Relaxed structures: WS2

In WS2, one S atom in 16 was replaced by Cl, As or I. All runs used one cell of 24 atoms, in which the atoms and the lattice relaxed.

Cl substituting for S in WS2 (P63/mmc), 1 in 16, spin-polarized, relaxed in PBE+D3(BJ) (GPAW):
{"group": "P3m1", "cell": {"a": 6.295, "c": 12.143}, "sites": [["Cl", "1a", 0, 0, 0.6096], ["S", "1a", 0, 0, 0.8801], ["S", "1c", "2/3", "1/3", 0.1194], ["S", "1c", "2/3", "1/3", 0.38], ["S", "3d", 0.003, 0.5015, 0.8817], ["S", "3d", 0.1665, 0.3331, 0.1197], ["S", "3d", 0.1668, 0.3336, 0.3798], ["S", "3d", 0.5006, 0.0012, 0.6207], ["W", "1a", 0, 0, 0.2499], ["W", "1c", "2/3", "1/3", 0.7515], ["W", "3d", 0.1676, 0.3353, 0.7515], ["W", "3d", 0.5002, 0.0003, 0.2497]]}

As substituting for S in WS2 (P63/mmc), 1 in 16, relaxed in PBE+D3(BJ) (GPAW):
{"group": "P3m1", "cell": {"a": 6.338, "c": 11.99}, "sites": [["As", "1a", 0, 0, 0.6049], ["S", "1a", 0, 0, 0.8791], ["S", "1c", "2/3", "1/3", 0.1203], ["S", "1c", "2/3", "1/3", 0.3818], ["S", "3d", 0.0005, 0.5003, 0.6204], ["S", "3d", 0.1661, 0.3323, 0.3817], ["S", "3d", 0.1669, 0.3337, 0.12], ["S", "3d", 0.5013, 0.0026, 0.8809], ["W", "1a", 0, 0, 0.2506], ["W", "1c", "2/3", "1/3", 0.7497], ["W", "3d", 0.0001, 0.5001, 0.2512], ["W", "3d", 0.1673, 0.3347, 0.7504]]}
